Relaxed structures: CrFeO3

Biaxial strain was applied to CrFeO3 in the (0001) plane. Positive strain is tensile. The atoms and the rest of the lattice relaxed, so that the only stress is the imposed one.

CrFeO3 (R3c), -1% biaxial strain in the (0001) plane, spin-polarized, relaxed in PBE (VASP):
{"group": "R3c", "cell": {"a": 4.967, "c": 13.752}, "sites": [["Cr", "6a", 0, 0, 0.152], ["Fe", "6a", 0, 0, 0.3563], ["O", "18b", 0.0138, 0.3149, 0.7473]]}

CrFeO3 (R3c), +1% biaxial strain in the (0001) plane, spin-polarized, relaxed in PBE (VASP):
{"group": "R3c", "cell": {"a": 5.067, "c": 13.484}, "sites": [["Cr", "6a", 0, 0, 0.349], ["Fe", "6a", 0, 0, 0.1419], ["O", "18b", 0.0331, 0.353, 0.9197]]}

CrFeO3 (R3c), +2% biaxial strain in the (0001) plane, spin-polarized, relaxed in PBE (VASP):
{"group": "R3c", "cell": {"a": 5.117, "c": 13.352}, "sites": [["Cr", "6a", 0, 0, 0.3494], ["Fe", "6a", 0, 0, 0.141], ["O", "18b", 0.0334, 0.3536, 0.9199]]}

CrFeO3 (R3c), +2% biaxial strain in the (0001) plane, other dimensions held, spin-polarized, relaxed in PBE (VASP):
{"group": "R3c", "cell": {"a": 5.117, "c": 13.619}, "sites": [["Cr", "6a", 0, 0, 0.3488], ["Fe", "6a", 0, 0, 0.1417], ["O", "18b", 0.0333, 0.3538, 0.9198]]}
